Relaxed structures: B2AsN

Hydrostatic pressure was applied to B2AsN. The atoms and the lattice relaxed at each pressure.

B2AsN (P-4m2), relaxed in r2SCAN+D4 (VASP):
{"group": "P-4m2", "cell": {"a": 2.982, "c": 4.268}, "sites": [["As", "1b", 0.5, 0.5, 0], ["B", "2g", 0, 0.5, 0.3022], ["N", "1d", 0, 0, 0.5]]}

B2AsN (P-4m2), relaxed in B3PW91 (VASP):
{"group": "P-4m2", "cell": {"a": 2.979, "c": 4.278}, "sites": [["As", "1b", 0.5, 0.5, 0], ["B", "2g", 0, 0.5, 0.3032], ["N", "1d", 0, 0, 0.5]]}

B2AsN (P-4m2), at 2 GPa, relaxed in r2SCAN (our DFT code):
{"group": "P-4m2", "cell": {"a": 2.978, "c": 4.263}, "sites": [["As", "1b", 0.5, 0.5, 0], ["B", "2g", 0, 0.5, 0.3019], ["N", "1d", 0, 0, 0.5]]}

B2AsN (P-4m2), at 2 GPa, relaxed in PBEsol (our DFT code):
{"group": "P-4m2", "cell": {"a": 2.959, "c": 4.258}, "sites": [["As", "1b", 0.5, 0.5, 0], ["B", "2g", 0, 0.5, 0.3052], ["N", "1d", 0, 0, 0.5]]}

B2AsN (P-4m2), at 2 GPa, relaxed in LDA (VASP):
{"group": "P-4m2", "cell": {"a": 2.943, "c": 4.243}, "sites": [["As", "1b", 0.5, 0.5, 0], ["B", "2g", 0, 0.5, 0.3066], ["N", "1d", 0, 0, 0.5]]}

B2AsN (P-4m2), at 2 GPa, relaxed in SG4 (VASP):
{"group": "P-4m2", "cell": {"a": 2.953, "c": 4.256}, "sites": [["As", "1b", 0.5, 0.5, 0], ["B", "2g", 0, 0.5, 0.3072], ["N", "1d", 0, 0, 0.5]]}

B2AsN (P-4m2), at 2 GPa, relaxed in r2SCAN+D4 (VASP):
{"group": "P-4m2", "cell": {"a": 2.972, "c": 4.257}, "sites": [["As", "1b", 0.5, 0.5, 0], ["B", "2g", 0, 0.5, 0.3026], ["N", "1d", 0, 0, 0.5]]}

B2AsN (P-4m2), at 2 GPa, relaxed in B3PW91 (VASP):
{"group": "P-4m2", "cell": {"a": 2.97, "c": 4.266}, "sites": [["As", "1b", 0.5, 0.5, 0], ["B", "2g", 0, 0.5, 0.3036], ["N", "1d", 0, 0, 0.5]]}

B2AsN (P-4m2), at 4 GPa, relaxed in r2SCAN (our DFT code):
{"group": "P-4m2", "cell": {"a": 2.968, "c": 4.251}, "sites": [["As", "1b", 0.5, 0.5, 0], ["B", "2g", 0, 0.5, 0.3023], ["N", "1d", 0, 0, 0.5]]}

B2AsN (P-4m2), at 4 GPa, relaxed in PBEsol (our DFT code):
{"group": "P-4m2", "cell": {"a": 2.95, "c": 4.246}, "sites": [["As", "1b", 0.5, 0.5, 0], ["B", "2g", 0, 0.5, 0.3056], ["N", "1d", 0, 0, 0.5]]}

B2AsN (P-4m2), at 4 GPa, relaxed in LDA (VASP):
{"group": "P-4m2", "cell": {"a": 2.934, "c": 4.232}, "sites": [["As", "1b", 0.5, 0.5, 0], ["B", "2g", 0, 0.5, 0.307], ["N", "1d", 0, 0, 0.5]]}

B2AsN (P-4m2), at 4 GPa, relaxed in SG4 (VASP):
{"group": "P-4m2", "cell": {"a": 2.944, "c": 4.245}, "sites": [["As", "1b", 0.5, 0.5, 0], ["B", "2g", 0, 0.5, 0.3076], ["N", "1d", 0, 0, 0.5]]}

B2AsN (P-4m2), at 4 GPa, relaxed in r2SCAN+D4 (VASP):
{"group": "P-4m2", "cell": {"a": 2.963, "c": 4.246}, "sites": [["As", "1b", 0.5, 0.5, 0], ["B", "2g", 0, 0.5, 0.303], ["N", "1d", 0, 0, 0.5]]}

B2AsN (P-4m2), at 4 GPa, relaxed in B3PW91 (VASP):
{"group": "P-4m2", "cell": {"a": 2.96, "c": 4.255}, "sites": [["As", "1b", 0.5, 0.5, 0], ["B", "2g", 0, 0.5, 0.304], ["N", "1d", 0, 0, 0.5]]}

B2AsN (P-4m2), at 8 GPa, relaxed in r2SCAN (our DFT code):
{"group": "P-4m2", "cell": {"a": 2.95, "c": 4.229}, "sites": [["As", "1b", 0.5, 0.5, 0], ["B", "2g", 0, 0.5, 0.3031], ["N", "1d", 0, 0, 0.5]]}

B2AsN (P-4m2), at 8 GPa, relaxed in PBEsol (our DFT code):
{"group": "P-4m2", "cell": {"a": 2.931, "c": 4.224}, "sites": [["As", "1b", 0.5, 0.5, 0], ["B", "2g", 0, 0.5, 0.3065], ["N", "1d", 0, 0, 0.5]]}

B2AsN (P-4m2), at 8 GPa, relaxed in LDA (VASP):
{"group": "P-4m2", "cell": {"a": 2.917, "c": 4.211}, "sites": [["As", "1b", 0.5, 0.5, 0], ["B", "2g", 0, 0.5, 0.3077], ["N", "1d", 0, 0, 0.5]]}

B2AsN (P-4m2), at 8 GPa, relaxed in SG4 (VASP):
{"group": "P-4m2", "cell": {"a": 2.926, "c": 4.224}, "sites": [["As", "1b", 0.5, 0.5, 0], ["B", "2g", 0, 0.5, 0.3084], ["N", "1d", 0, 0, 0.5]]}

B2AsN (P-4m2), at 8 GPa, relaxed in r2SCAN+D4 (VASP):
{"group": "P-4m2", "cell": {"a": 2.945, "c": 4.225}, "sites": [["As", "1b", 0.5, 0.5, 0], ["B", "2g", 0, 0.5, 0.3038], ["N", "1d", 0, 0, 0.5]]}

B2AsN (P-4m2), at 8 GPa, relaxed in B3PW91 (VASP):
{"group": "P-4m2", "cell": {"a": 2.942, "c": 4.233}, "sites": [["As", "1b", 0.5, 0.5, 0], ["B", "2g", 0, 0.5, 0.3048], ["N", "1d", 0, 0, 0.5]]}
